Relaxed structures: Ta3Sn

Biaxial strain was applied to Ta3Sn in the (110) plane. Positive strain is tensile. The atoms and the rest of the lattice relaxed, so that the only stress is the imposed one.

Ta3Sn (Pm-3n), relaxed in r2SCAN (VASP):
{"group": "Pm-3n", "cell": {"a": 5.299}, "sites": [["Sn", "2a", 0, 0, 0], ["Ta", "6c", 0, 0.5, 0.25]]}

Ta3Sn (Pm-3n), -2% biaxial strain in the (110) plane, relaxed in r2SCAN (VASP):
{"group": "Cccm", "cell": {"a": 7.344, "b": 7.688, "c": 5.193}, "sites": [["Sn", "4e", 0.25, 0.25, 0], ["Ta", "4b", 0, 0.5, 0.25], ["Ta", "8l", 0.1297, 0.1181, 0.5]]}

Ta3Sn (Pm-3n), -2% biaxial strain in the (110) plane, relaxed in PBEsol (VASP):
{"group": "Cccm", "cell": {"a": 7.293, "b": 7.638, "c": 5.157}, "sites": [["Sn", "4e", 0.25, 0.25, 0], ["Ta", "4b", 0, 0.5, 0.25], ["Ta", "8l", 0.13, 0.1179, 0.5]]}

Ta3Sn (Pm-3n), -1% biaxial strain in the (110) plane, relaxed in r2SCAN (VASP):
{"group": "Cccm", "cell": {"a": 7.419, "b": 7.594, "c": 5.246}, "sites": [["Sn", "4e", 0.25, 0.25, 0], ["Ta", "4b", 0, 0.5, 0.25], ["Ta", "8l", 0.1275, 0.1212, 0.5]]}

Ta3Sn (Pm-3n), -1% biaxial strain in the (110) plane, relaxed in PBEsol (VASP):
{"group": "Cccm", "cell": {"a": 7.367, "b": 7.547, "c": 5.209}, "sites": [["Sn", "4e", 0.25, 0.25, 0], ["Ta", "4b", 0, 0.5, 0.25], ["Ta", "8l", 0.1279, 0.1206, 0.5]]}

Ta3Sn (Pm-3n), +1% biaxial strain in the (110) plane, relaxed in r2SCAN (VASP):
{"group": "Cccm", "cell": {"a": 7.396, "b": 7.569, "c": 5.352}, "sites": [["Sn", "4e", 0.25, 0.25, 0], ["Ta", "4b", 0, 0.5, 0.25], ["Ta", "8l", 0.1286, 0.1231, 0.5]]}

Ta3Sn (Pm-3n), +1% biaxial strain in the (110) plane, relaxed in PBEsol (VASP):
{"group": "Cccm", "cell": {"a": 7.345, "b": 7.516, "c": 5.315}, "sites": [["Sn", "4e", 0.25, 0.25, 0], ["Ta", "4b", 0, 0.5, 0.25], ["Ta", "8l", 0.1287, 0.123, 0.5]]}

Ta3Sn (Pm-3n), +2% biaxial strain in the (110) plane, relaxed in r2SCAN (VASP):
{"group": "Cccm", "cell": {"a": 7.312, "b": 7.643, "c": 5.405}, "sites": [["Sn", "4e", 0.25, 0.25, 0], ["Ta", "4b", 0, 0.5, 0.25], ["Ta", "8l", 0.1314, 0.1215, 0.5]]}

Ta3Sn (Pm-3n), +2% biaxial strain in the (110) plane, relaxed in PBEsol (VASP):
{"group": "Cccm", "cell": {"a": 7.258, "b": 7.591, "c": 5.367}, "sites": [["Sn", "4e", 0.25, 0.25, 0], ["Ta", "4b", 0, 0.5, 0.25], ["Ta", "8l", 0.1318, 0.1212, 0.5]]}

Ta3Sn (Pm-3n), +2% biaxial strain in the (110) plane, other dimensions held, relaxed in r2SCAN (VASP):
{"group": "Cccm", "cell": {"a": 7.494, "b": 7.643, "c": 5.405}, "sites": [["Sn", "4e", 0.25, 0.25, 0], ["Ta", "4b", 0, 0.5, 0.25], ["Ta", "8l", 0.1284, 0.123, 0.5]]}

Ta3Sn (Pm-3n), +2% biaxial strain in the (110) plane, other dimensions held, relaxed in PBEsol (VASP):
{"group": "Cccm", "cell": {"a": 7.442, "b": 7.591, "c": 5.367}, "sites": [["Sn", "4e", 0.25, 0.25, 0], ["Ta", "4b", 0, 0.5, 0.25], ["Ta", "8l", 0.1284, 0.123, 0.5]]}
